Relaxed structures: La8Ge5Bi

In La8Ge5Bi, one Ge atom in 10 (site 1 of 2) was replaced by Si, Ga or Sn. All runs used one cell of 28 atoms, in which the atoms and the lattice relaxed.

La8Ge5Bi (I-4), relaxed in HSE06:
{"group": "I-4", "cell": {"a": 9.501, "c": 9.424}, "sites": [["Bi", "2d", 0, 0.5, 0.75], ["Ge", "2a", 0, 0, 0], ["Ge", "8g", 0.1269, 0.2496, 0.3759], ["La", "8g", 0.064, 0.3116, 0.0646], ["La", "8g", 0.0676, 0.1717, 0.6865]]}

Si substituting for Ge (site 1 of 2) in La8Ge5Bi (I-4), 1 in 10, relaxed in r2SCAN:
{"group": "P-4", "cell": {"a": 9.498, "c": 9.434}, "sites": [["Bi", "2g", 0, 0.5, 0.7501], ["Ge", "1d", 0.5, 0.5, 0.5], ["Ge", "4h", 0.1269, 0.2496, 0.3761], ["Ge", "4h", 0.2504, 0.6271, 0.124], ["La", "4h", 0.0648, 0.3111, 0.0639], ["La", "4h", 0.0687, 0.1702, 0.6879], ["La", "4h", 0.1879, 0.565, 0.4359], ["La", "4h", 0.3295, 0.5689, 0.8129], ["Si", "1a", 0, 0, 0]]}

Si substituting for Ge (site 1 of 2) in La8Ge5Bi (I-4), 1 in 10, relaxed in PBEsol:
{"group": "P-4", "cell": {"a": 9.318, "c": 9.28}, "sites": [["Bi", "2g", 0, 0.5, 0.7503], ["Ge", "1d", 0.5, 0.5, 0.5], ["Ge", "4h", 0.128, 0.2504, 0.3774], ["Ge", "4h", 0.2497, 0.6281, 0.1228], ["La", "4h", 0.0696, 0.3137, 0.0617], ["La", "4h", 0.0709, 0.1674, 0.6915], ["La", "4h", 0.1849, 0.5698, 0.4381], ["La", "4h", 0.3323, 0.5713, 0.8095], ["Si", "1a", 0, 0, 0]]}

Si substituting for Ge (site 1 of 2) in La8Ge5Bi (I-4), 1 in 10, relaxed in r2SCAN+SOC:
{"group": "P-4", "cell": {"a": 9.493, "c": 9.431}, "sites": [["Bi", "2g", 0, 0.5, 0.7501], ["Ge", "1d", 0.5, 0.5, 0.5], ["Ge", "4h", 0.1269, 0.2497, 0.3761], ["Ge", "4h", 0.2504, 0.6271, 0.124], ["La", "4h", 0.065, 0.311, 0.0639], ["La", "4h", 0.0687, 0.1702, 0.688], ["La", "4h", 0.1879, 0.5652, 0.4359], ["La", "4h", 0.3294, 0.569, 0.8127], ["Si", "1a", 0, 0, 0]]}

Si substituting for Ge (site 1 of 2) in La8Ge5Bi (I-4), 1 in 10, relaxed in HSE06:
{"group": "P-4", "cell": {"a": 9.497, "c": 9.416}, "sites": [["Bi", "2g", 0, 0.5, 0.7501], ["Ge", "1d", 0.5, 0.5, 0.5], ["Ge", "4h", 0.1269, 0.2496, 0.3761], ["Ge", "4h", 0.2504, 0.6271, 0.1241], ["La", "4h", 0.0639, 0.3103, 0.0643], ["La", "4h", 0.0675, 0.1713, 0.6874], ["La", "4h", 0.1883, 0.5642, 0.4354], ["La", "4h", 0.3283, 0.5678, 0.8134], ["Si", "1a", 0, 0, 0]]}

Ga substituting for Ge (site 1 of 2) in La8Ge5Bi (I-4), 1 in 10, relaxed in r2SCAN:
{"group": "P-4", "cell": {"a": 9.496, "c": 9.469}, "sites": [["Bi", "2g", 0, 0.5, 0.7495], ["Ga", "1a", 0, 0, 0], ["Ge", "1d", 0.5, 0.5, 0.5], ["Ge", "4h", 0.1262, 0.25, 0.3768], ["Ge", "4h", 0.2523, 0.6262, 0.1247], ["La", "4h", 0.0643, 0.3147, 0.0645], ["La", "4h", 0.0706, 0.1707, 0.6876], ["La", "4h", 0.1882, 0.5647, 0.4359], ["La", "4h", 0.3282, 0.5706, 0.8131]]}

Ga substituting for Ge (site 1 of 2) in La8Ge5Bi (I-4), 1 in 10, relaxed in PBEsol:
{"group": "P-4", "cell": {"a": 9.312, "c": 9.319}, "sites": [["Bi", "2g", 0, 0.5, 0.7489], ["Ga", "1a", 0, 0, 0], ["Ge", "1d", 0.5, 0.5, 0.5], ["Ge", "4h", 0.1276, 0.2504, 0.3774], ["Ge", "4h", 0.2508, 0.6278, 0.1232], ["La", "4h", 0.0695, 0.319, 0.0623], ["La", "4h", 0.0737, 0.1681, 0.6897], ["La", "4h", 0.1852, 0.5699, 0.4379], ["La", "4h", 0.3309, 0.5727, 0.8096]]}

Ga substituting for Ge (site 1 of 2) in La8Ge5Bi (I-4), 1 in 10, relaxed in r2SCAN+SOC:
{"group": "P-4", "cell": {"a": 9.493, "c": 9.468}, "sites": [["Bi", "2g", 0, 0.5, 0.7494], ["Ga", "1a", 0, 0, 0], ["Ge", "1d", 0.5, 0.5, 0.5], ["Ge", "4h", 0.1263, 0.25, 0.3768], ["Ge", "4h", 0.2523, 0.6263, 0.1246], ["La", "4h", 0.0644, 0.3146, 0.0646], ["La", "4h", 0.0705, 0.1708, 0.6876], ["La", "4h", 0.1883, 0.5649, 0.4358], ["La", "4h", 0.3281, 0.5705, 0.8131]]}

Ga substituting for Ge (site 1 of 2) in La8Ge5Bi (I-4), 1 in 10, relaxed in HSE06:
{"group": "P-4", "cell": {"a": 9.5, "c": 9.458}, "sites": [["Bi", "2g", 0, 0.5, 0.7495], ["Ga", "1a", 0, 0, 0], ["Ge", "1d", 0.5, 0.5, 0.5], ["Ge", "4h", 0.1264, 0.2499, 0.3767], ["Ge", "4h", 0.2519, 0.6262, 0.1247], ["La", "4h", 0.0638, 0.3146, 0.0651], ["La", "4h", 0.0691, 0.1721, 0.6865], ["La", "4h", 0.1888, 0.5634, 0.4354], ["La", "4h", 0.327, 0.569, 0.8139]]}

Sn substituting for Ge (site 1 of 2) in La8Ge5Bi (I-4), 1 in 10, relaxed in r2SCAN:
{"group": "P-4", "cell": {"a": 9.541, "c": 9.483}, "sites": [["Bi", "2g", 0, 0.5, 0.7494], ["Ge", "1d", 0.5, 0.5, 0.5], ["Ge", "4h", 0.1278, 0.25, 0.3759], ["Ge", "4h", 0.2509, 0.6254, 0.1247], ["La", "4h", 0.0664, 0.322, 0.0676], ["La", "4h", 0.0695, 0.1724, 0.6845], ["La", "4h", 0.1888, 0.564, 0.4364], ["La", "4h", 0.3288, 0.5678, 0.8133], ["Sn", "1a", 0, 0, 0]]}

Sn substituting for Ge (site 1 of 2) in La8Ge5Bi (I-4), 1 in 10, relaxed in PBEsol:
{"group": "P-4", "cell": {"a": 9.353, "c": 9.338}, "sites": [["Bi", "2g", 0, 0.5, 0.7484], ["Ge", "1d", 0.5, 0.5, 0.5], ["Ge", "4h", 0.1284, 0.2507, 0.3761], ["Ge", "4h", 0.2507, 0.6284, 0.1233], ["La", "4h", 0.0705, 0.3254, 0.0647], ["La", "4h", 0.0726, 0.1701, 0.6867], ["La", "4h", 0.1858, 0.569, 0.438], ["La", "4h", 0.3312, 0.5711, 0.8098], ["Sn", "1a", 0, 0, 0]]}

Sn substituting for Ge (site 1 of 2) in La8Ge5Bi (I-4), 1 in 10, relaxed in r2SCAN+SOC:
{"group": "P-4", "cell": {"a": 9.535, "c": 9.48}, "sites": [["Bi", "2g", 0, 0.5, 0.7494], ["Ge", "1d", 0.5, 0.5, 0.5], ["Ge", "4h", 0.1277, 0.25, 0.376], ["Ge", "4h", 0.2508, 0.6253, 0.1247], ["La", "4h", 0.0667, 0.3219, 0.0676], ["La", "4h", 0.0696, 0.1725, 0.6847], ["La", "4h", 0.1889, 0.5642, 0.4365], ["La", "4h", 0.3287, 0.5678, 0.8131], ["Sn", "1a", 0, 0, 0]]}

Sn substituting for Ge (site 1 of 2) in La8Ge5Bi (I-4), 1 in 10, relaxed in HSE06:
{"group": "P-4", "cell": {"a": 9.541, "c": 9.459}, "sites": [["Bi", "2g", 0, 0.5, 0.7495], ["Ge", "1d", 0.5, 0.5, 0.5], ["Ge", "4h", 0.1279, 0.2499, 0.3759], ["Ge", "4h", 0.2507, 0.6255, 0.1247], ["La", "4h", 0.0657, 0.3211, 0.0678], ["La", "4h", 0.0683, 0.1736, 0.6843], ["La", "4h", 0.1891, 0.5631, 0.436], ["La", "4h", 0.3277, 0.5665, 0.8138], ["Sn", "1a", 0, 0, 0]]}
